La2CrSnO6 (P4/mmm)

La2CrSnO6 was built from La2CoSnO6 (P4/mmm; itself made from LaTiO3 by substitution) by replacing Co by Cr.

VASP relaxed the cell in PBEsol, with PBE PAW potentials (O, Cr_pv, Sn_d, La), a 520 eV cutoff, Gaussian smearing of 0.1 eV. A copy was also relaxed with the machine-learned potential CHGNet 0.3.0.

Computing times, on virtual CPUs of a shared Intel Xeon server
Method | k-points | One run
PBEsol (VASP) | 8×8×4 | 2 min on 6 CPUs
r2SCAN (VASP) | 8×8×4 | 1.7 h on 2 CPUs
HSE06 (VASP) | 5×5×2 | 12 min on 16 CPUs
CHGNet 0.3.0 | n/a | under 1 s on 1 CPU
One run is the wall time to compute the 10-atom cell from scratch, at fixed geometry with those k-points, plus any analysis of its bands, orbitals and charges, which differs between methods.

A machine-learned potential finds that this structure, once disturbed, distorts and gains at least 182 meV per atom. In a related crystal, the spin moment per atom and density of states at E_F still moved on a denser k-mesh. The density of states is a broadened average over interpolated bands, and can be 20% or more from the value at the Fermi level itself. The spins were started parallel, and another order may lie lower.

Formation energy (eV/atom): PBEsol gives −2.492
Spin moment per atom (μB): PBEsol gives 0.32
Volume per atom (Å³): PBEsol gives 12.67, CHGNet 0.3.0 gives 13.34
Density of states at E_F (states/eV per atom): PBEsol gives 0.32

It has no band gap in PBEsol, and the states at the Fermi level are mainly Cr d and La f.

At 0 K, CHGNet 0.3.0 finds it unstable, with imaginary vibration at the zone centre (down to 176i cm⁻¹).

Tetragonal, P4/mmm (No. 123), with a = 3.988 Å, c = 7.968 Å
O 2h (1/2, 1/2, 0.243), 2f (0, 1/2, 0), 2e (0, 1/2, 1/2)
Cr 1c (1/2, 1/2, 0)
Sn 1d (1/2, 1/2, 1/2)
La 2g (0, 0, 0.220)